Relaxed structures: Y2Pd5Cu5

In Y2Pd5Cu5, one Pd atom in 10 (next to 4 Cu, 5 Pd and 3 Y) was replaced by Ni, Cd or Pt. All runs used one cell of 24 atoms, in which the atoms and the lattice relaxed.

Y2Pd5Cu5 (Pmmm), relaxed in r2SCAN+rVV10:
{"group": "Pmmm", "cell": {"a": 4.301, "b": 4.976, "c": 8.884}, "sites": [["Cu", "1f", 0.5, 0.5, 0], ["Cu", "4v", 0.5, 0.2498, 0.2425], ["Pd", "1d", 0.5, 0, 0.5], ["Pd", "2q", 0, 0, 0.3225], ["Pd", "2r", 0, 0.5, 0.1652], ["Y", "1a", 0, 0, 0], ["Y", "1g", 0, 0.5, 0.5]]}

Y2Pd5Cu5 (Pmmm), relaxed in HSE06:
{"group": "Pmmm", "cell": {"a": 4.366, "b": 5.019, "c": 8.954}, "sites": [["Cu", "1f", 0.5, 0.5, 0], ["Cu", "4v", 0.5, 0.2498, 0.2435], ["Pd", "1d", 0.5, 0, 0.5], ["Pd", "2q", 0, 0, 0.3232], ["Pd", "2r", 0, 0.5, 0.1649], ["Y", "1a", 0, 0, 0], ["Y", "1g", 0, 0.5, 0.5]]}

Ni substituting for Pd (next to 4 Cu, 5 Pd and 3 Y) in Y2Pd5Cu5 (Pmmm), 1 in 10, relaxed in r2SCAN:
{"group": "Fmm2", "cell": {"a": 8.567, "b": 9.966, "c": 17.793}, "sites": [["Cu", "8b", 0.25, 0.25, 0.4996], ["Cu", "16e", 0.2458, 0.1232, 0.8785], ["Cu", "16e", 0.2487, 0.1249, 0.1218], ["Ni", "4a", 0, 0, 0.8411], ["Pd", "4a", 0, 0, 0.165], ["Pd", "4a", 0, 0, 0.3365], ["Pd", "4a", 0, 0, 0.658], ["Pd", "8c", 0, 0.2486, 0.9157], ["Pd", "8c", 0, 0.2495, 0.0823], ["Pd", "8d", 0.2397, 0, 0.752], ["Y", "4a", 0, 0, 0.4979], ["Y", "4a", 0, 0, 0.9992], ["Y", "8c", 0, 0.2443, 0.7509]]}

Ni substituting for Pd (next to 4 Cu, 5 Pd and 3 Y) in Y2Pd5Cu5 (Pmmm), 1 in 10, relaxed in PBEsol:
{"group": "Fmm2", "cell": {"a": 8.509, "b": 9.908, "c": 17.667}, "sites": [["Cu", "8b", 0.25, 0.25, 0.4996], ["Cu", "16e", 0.2461, 0.1234, 0.8783], ["Cu", "16e", 0.2487, 0.125, 0.122], ["Ni", "4a", 0, 0, 0.8408], ["Pd", "4a", 0, 0, 0.1652], ["Pd", "4a", 0, 0, 0.3363], ["Pd", "4a", 0, 0, 0.6583], ["Pd", "8c", 0, 0.2488, 0.9159], ["Pd", "8c", 0, 0.2496, 0.0823], ["Pd", "8d", 0.2401, 0, 0.7518], ["Y", "4a", 0, 0, 0.498], ["Y", "4a", 0, 0, 0.9994], ["Y", "8c", 0, 0.2446, 0.7508]]}

Ni substituting for Pd (next to 4 Cu, 5 Pd and 3 Y) in Y2Pd5Cu5 (Pmmm), 1 in 10, relaxed in r2SCAN+rVV10:
{"group": "Fmm2", "cell": {"a": 8.531, "b": 9.925, "c": 17.719}, "sites": [["Cu", "8b", 0.25, 0.25, 0.4996], ["Cu", "16e", 0.2458, 0.1232, 0.8786], ["Cu", "16e", 0.2487, 0.1249, 0.1218], ["Ni", "4a", 0, 0, 0.8411], ["Pd", "4a", 0, 0, 0.165], ["Pd", "4a", 0, 0, 0.3364], ["Pd", "4a", 0, 0, 0.6581], ["Pd", "8c", 0, 0.2487, 0.9157], ["Pd", "8c", 0, 0.2496, 0.0823], ["Pd", "8d", 0.2398, 0, 0.7519], ["Y", "4a", 0, 0, 0.498], ["Y", "4a", 0, 0, 0.9993], ["Y", "8c", 0, 0.2444, 0.7508]]}

Ni substituting for Pd (next to 4 Cu, 5 Pd and 3 Y) in Y2Pd5Cu5 (Pmmm), 1 in 10, relaxed in HSE06:
{"group": "Fmm2", "cell": {"a": 8.664, "b": 10.008, "c": 17.855}, "sites": [["Cu", "8b", 0.25, 0.25, 0.4997], ["Cu", "16e", 0.2461, 0.1234, 0.8781], ["Cu", "16e", 0.2487, 0.1249, 0.1223], ["Ni", "4a", 0, 0, 0.8408], ["Pd", "4a", 0, 0, 0.1654], ["Pd", "4a", 0, 0, 0.3361], ["Pd", "4a", 0, 0, 0.6583], ["Pd", "8c", 0, 0.2488, 0.916], ["Pd", "8c", 0, 0.2494, 0.0821], ["Pd", "8d", 0.2398, 0, 0.7518], ["Y", "4a", 0, 0, 0.498], ["Y", "4a", 0, 0, 0.9991], ["Y", "8c", 0, 0.2435, 0.751]]}

Cd substituting for Pd (next to 4 Cu, 5 Pd and 3 Y) in Y2Pd5Cu5 (Pmmm), 1 in 10, relaxed in r2SCAN:
{"group": "Fmm2", "cell": {"a": 8.653, "b": 10.055, "c": 17.983}, "sites": [["Cd", "4a", 0, 0, 0.8354], ["Cu", "8b", 0.25, 0.25, 0.0002], ["Cu", "16e", 0.2458, 0.1258, 0.3797], ["Cu", "16e", 0.2492, 0.1251, 0.6212], ["Pd", "4a", 0, 0, 0.1593], ["Pd", "4a", 0, 0, 0.342], ["Pd", "4a", 0, 0, 0.6642], ["Pd", "8c", 0, 0.2431, 0.9162], ["Pd", "8c", 0, 0.2475, 0.5819], ["Pd", "8d", 0.2463, 0, 0.25], ["Y", "4a", 0, 0, 0.0055], ["Y", "4a", 0, 0, 0.501], ["Y", "8c", 0, 0.2368, 0.2461]]}

Cd substituting for Pd (next to 4 Cu, 5 Pd and 3 Y) in Y2Pd5Cu5 (Pmmm), 1 in 10, relaxed in PBEsol:
{"group": "Fmm2", "cell": {"a": 8.59, "b": 9.994, "c": 17.842}, "sites": [["Cd", "4a", 0, 0, 0.8358], ["Cu", "8b", 0.25, 0.25, 0.0001], ["Cu", "16e", 0.2459, 0.1258, 0.3794], ["Cu", "16e", 0.2493, 0.1251, 0.6214], ["Pd", "4a", 0, 0, 0.1599], ["Pd", "4a", 0, 0, 0.3413], ["Pd", "4a", 0, 0, 0.6639], ["Pd", "8c", 0, 0.2439, 0.9165], ["Pd", "8c", 0, 0.2477, 0.5819], ["Pd", "8d", 0.2465, 0, 0.2499], ["Y", "4a", 0, 0, 0.0055], ["Y", "4a", 0, 0, 0.5008], ["Y", "8c", 0, 0.2382, 0.2463]]}

Cd substituting for Pd (next to 4 Cu, 5 Pd and 3 Y) in Y2Pd5Cu5 (Pmmm), 1 in 10, relaxed in r2SCAN+rVV10:
{"group": "Fmm2", "cell": {"a": 8.615, "b": 10.012, "c": 17.903}, "sites": [["Cd", "4a", 0, 0, 0.8356], ["Cu", "8b", 0.25, 0.25, 0.0001], ["Cu", "16e", 0.2459, 0.1257, 0.3797], ["Cu", "16e", 0.2492, 0.1251, 0.6212], ["Pd", "4a", 0, 0, 0.1596], ["Pd", "4a", 0, 0, 0.3417], ["Pd", "4a", 0, 0, 0.6641], ["Pd", "8c", 0, 0.2434, 0.9163], ["Pd", "8c", 0, 0.2476, 0.5819], ["Pd", "8d", 0.2466, 0, 0.25], ["Y", "4a", 0, 0, 0.0054], ["Y", "4a", 0, 0, 0.5009], ["Y", "8c", 0, 0.2376, 0.2462]]}

Cd substituting for Pd (next to 4 Cu, 5 Pd and 3 Y) in Y2Pd5Cu5 (Pmmm), 1 in 10, relaxed in HSE06:
{"group": "Fmm2", "cell": {"a": 8.751, "b": 10.109, "c": 18.064}, "sites": [["Cd", "4a", 0, 0, 0.8343], ["Cu", "8b", 0.25, 0.25, 0.0002], ["Cu", "16e", 0.2459, 0.1258, 0.3791], ["Cu", "16e", 0.2489, 0.1251, 0.6218], ["Pd", "4a", 0, 0, 0.1591], ["Pd", "4a", 0, 0, 0.3423], ["Pd", "4a", 0, 0, 0.6652], ["Pd", "8c", 0, 0.2423, 0.9163], ["Pd", "8c", 0, 0.2474, 0.5818], ["Pd", "8d", 0.2456, 0, 0.2501], ["Y", "4a", 0, 0, 0.0059], ["Y", "4a", 0, 0, 0.5012], ["Y", "8c", 0, 0.2342, 0.246]]}

Pt substituting for Pd (next to 4 Cu, 5 Pd and 3 Y) in Y2Pd5Cu5 (Pmmm), 1 in 10, relaxed in r2SCAN:
{"group": "Fmm2", "cell": {"a": 8.64, "b": 10.002, "c": 17.853}, "sites": [["Cu", "8b", 0.25, 0.25, 0.0001], ["Cu", "16e", 0.2491, 0.1248, 0.8789], ["Cu", "16e", 0.2498, 0.1249, 0.1211], ["Pd", "4a", 0, 0, 0.1612], ["Pd", "4a", 0, 0, 0.3386], ["Pd", "4a", 0, 0, 0.6605], ["Pd", "8c", 0, 0.2478, 0.4179], ["Pd", "8c", 0, 0.2497, 0.0827], ["Pd", "8d", 0.2498, 0, 0.2496], ["Pt", "4a", 0, 0, 0.8386], ["Y", "4a", 0, 0, 0.5001], ["Y", "4a", 0, 0, 0.9995], ["Y", "8c", 0, 0.2494, 0.7504]]}

Pt substituting for Pd (next to 4 Cu, 5 Pd and 3 Y) in Y2Pd5Cu5 (Pmmm), 1 in 10, relaxed in PBEsol:
{"group": "Fmm2", "cell": {"a": 8.579, "b": 9.944, "c": 17.724}, "sites": [["Cu", "8b", 0.25, 0.25, 0.0001], ["Cu", "16e", 0.2493, 0.1249, 0.8787], ["Cu", "16e", 0.2499, 0.1249, 0.1213], ["Pd", "4a", 0, 0, 0.1614], ["Pd", "4a", 0, 0, 0.3385], ["Pd", "4a", 0, 0, 0.661], ["Pd", "8c", 0, 0.2483, 0.4178], ["Pd", "8c", 0, 0.2498, 0.0827], ["Pd", "8d", 0.2497, 0, 0.2497], ["Pt", "4a", 0, 0, 0.8382], ["Y", "4a", 0, 0, 0.5001], ["Y", "4a", 0, 0, 0.9996], ["Y", "8c", 0, 0.2498, 0.7502]]}

Pt substituting for Pd (next to 4 Cu, 5 Pd and 3 Y) in Y2Pd5Cu5 (Pmmm), 1 in 10, relaxed in r2SCAN+rVV10:
{"group": "Fmm2", "cell": {"a": 8.603, "b": 9.96, "c": 17.78}, "sites": [["Cu", "8b", 0.25, 0.25, 0.0001], ["Cu", "16e", 0.2492, 0.1248, 0.8789], ["Cu", "16e", 0.2499, 0.1249, 0.1211], ["Pd", "4a", 0, 0, 0.1612], ["Pd", "4a", 0, 0, 0.3386], ["Pd", "4a", 0, 0, 0.6607], ["Pd", "8c", 0, 0.248, 0.4178], ["Pd", "8c", 0, 0.2498, 0.0827], ["Pd", "8d", 0.2496, 0, 0.2496], ["Pt", "4a", 0, 0, 0.8385], ["Y", "4a", 0, 0, 0.5001], ["Y", "4a", 0, 0, 0.9996], ["Y", "8c", 0, 0.2497, 0.7503]]}

Pt substituting for Pd (next to 4 Cu, 5 Pd and 3 Y) in Y2Pd5Cu5 (Pmmm), 1 in 10, relaxed in HSE06:
{"group": "Fmm2", "cell": {"a": 8.732, "b": 10.046, "c": 17.907}, "sites": [["Cu", "8b", 0.25, 0.25, 0.0001], ["Cu", "16e", 0.2489, 0.1247, 0.8784], ["Cu", "16e", 0.2498, 0.1249, 0.1217], ["Pd", "4a", 0, 0, 0.1616], ["Pd", "4a", 0, 0, 0.3383], ["Pd", "4a", 0, 0, 0.6611], ["Pd", "8c", 0, 0.248, 0.4179], ["Pd", "8c", 0, 0.2497, 0.0826], ["Pd", "8d", 0.2499, 0, 0.2498], ["Pt", "4a", 0, 0, 0.838], ["Y", "4a", 0, 0, 0.5001], ["Y", "4a", 0, 0, 0.9991], ["Y", "8c", 0, 0.2493, 0.7505]]}
